Relaxed structures: Al4As3Sb

Films of Al4As3Sb with (11-20) faces were cut to different thicknesses. Each has the bulk's composition, and bare surfaces. Indices refer to the conventional cell of the ordered crystal (R3m). On the cubic axes of the simpler crystal in which As and Sb aren't told apart, (11-20) is of the type {110}. The in-plane lattice was held at the bulk's, and all atoms relaxed.

The (11-20) surface of Al4As3Sb (R3m), 4.1 Å film, relaxed in PBE (VASP):
16
Lattice="13.7551 0 0 -1.2467 7.0634 0 0 0 15.0705" pbc="T T F"
Sb 6.977 5.085 6.019
As 0.732 1.53 6.349
As 10.795 3.243 6.341
As 3.173 6.899 6.339
Al 9.374 5.042 7.243
Al 2.989 1.584 7.315
Al 13.055 3.287 7.299
Al 5.442 6.881 7.291
Al 9.997 1.51 7.827
Al 6.065 3.349 7.779
Al 2.366 5.116 7.756
Al 12.432 6.819 7.772
As 3.796 3.368 8.732
As 0.109 5.062 8.722
As 10.172 6.774 8.729
Sb 7.6 1.554 9.051

The (11-20) surface of Al4As3Sb (R3m), 6.2 Å film, relaxed in PBE (VASP):
24
Lattice="13.7551 0 0 -1.2467 7.0634 0 0 0 17.1411" pbc="T T F"
Sb 6.88 4.783 6.063
As 0.623 1.323 6.347
As 10.733 3.095 6.325
As 3.005 6.61 6.333
Al 5.395 6.847 6.831
Al 9.411 5.084 6.931
Al 2.982 1.551 6.981
Al 13.083 3.318 6.973
Al 0.137 0.225 8.571
Sb 7.616 1.548 8.571
Al 10.289 2.035 8.571
As 3.776 3.305 8.571
Al 6.243 3.855 8.571
As 0.094 5.054 8.571
Al 2.56 5.536 8.571
As 10.162 6.811 8.571
Al 2.982 1.551 10.16
Al 13.083 3.318 10.168
Al 9.411 5.084 10.21
Al 5.395 6.847 10.31
As 0.623 1.323 10.794
As 10.733 3.095 10.816
As 3.005 6.61 10.808
Sb 6.88 4.783 11.078

The (11-20) surface of Al4As3Sb (R3m), 8.3 Å film, relaxed in PBE (VASP):
32
Lattice="13.7551 0 0 -1.2467 7.0634 0 0 0 19.2116" pbc="T T F"
Sb 6.899 4.805 5.927
As 0.614 1.325 6.348
As 2.992 6.599 6.344
As 10.74 3.092 6.358
Al 5.381 6.757 6.907
Al 9.358 5.02 7.035
Al 2.941 1.49 7.101
Al 13.063 3.263 7.124
Al 6.193 3.727 8.307
Al 0.093 0.134 8.464
Al 10.22 1.921 8.483
Al 2.539 5.449 8.498
Sb 7.563 1.464 8.632
As 3.753 3.242 8.615
As 10.14 6.746 8.617
As 0.076 5.003 8.671
As 0.699 1.471 10.54
As 10.763 3.215 10.595
Sb 6.94 4.995 10.58
As 3.13 6.774 10.597
Al 3.163 1.917 10.714
Al -0.531 3.666 10.748
Al 9.597 5.453 10.729
Al 6.816 0.195 10.905
Al 2.317 5.022 12.11
Al 12.44 6.795 12.088
Al 9.981 1.489 12.176
Al 6.004 3.225 12.305
As 3.616 3.067 12.867
As -0.009 4.856 12.864
As 10.116 6.624 12.854
Sb 7.522 1.274 13.285

The (11-20) surface of Al4As3Sb (R3m), 10.4 Å film, relaxed in PBE (VASP):
40
Lattice="13.7551 0 0 -1.2467 7.0634 0 0 0 21.2821" pbc="T T F"
Sb 6.889 4.742 5.949
As 0.593 1.288 6.399
As 10.726 3.068 6.378
As 2.957 6.556 6.36
Al 5.361 6.721 6.821
Al 9.352 5.003 7.03
Al 2.928 1.46 7.1
Al 13.047 3.245 7.114
Al 6.188 3.699 8.356
Al 0.091 0.126 8.543
Sb 7.571 1.446 8.477
Al 10.22 1.911 8.522
Al 2.52 5.429 8.537
As 3.743 3.23 8.595
As 0.069 4.995 8.634
As 10.138 6.743 8.6
Al 6.763 0.117 10.641
As 0.675 1.411 10.641
Al 3.154 1.881 10.641
As 10.757 3.17 10.641
Al -0.535 3.628 10.641
Sb 6.916 4.925 10.641
Al 9.573 5.406 10.641
As 3.073 6.706 10.641
As 0.069 4.995 12.648
Al 0.091 0.126 12.739
As 3.743 3.23 12.688
Al 2.52 5.429 12.745
As 10.138 6.743 12.682
Sb 7.571 1.446 12.805
Al 10.22 1.911 12.76
Al 6.188 3.699 12.926
Al 2.928 1.46 14.182
Al 13.047 3.245 14.168
Al 9.352 5.003 14.252
Al 5.361 6.721 14.462
As 0.593 1.288 14.883
As 10.726 3.068 14.904
As 2.957 6.556 14.922
Sb 6.889 4.742 15.333
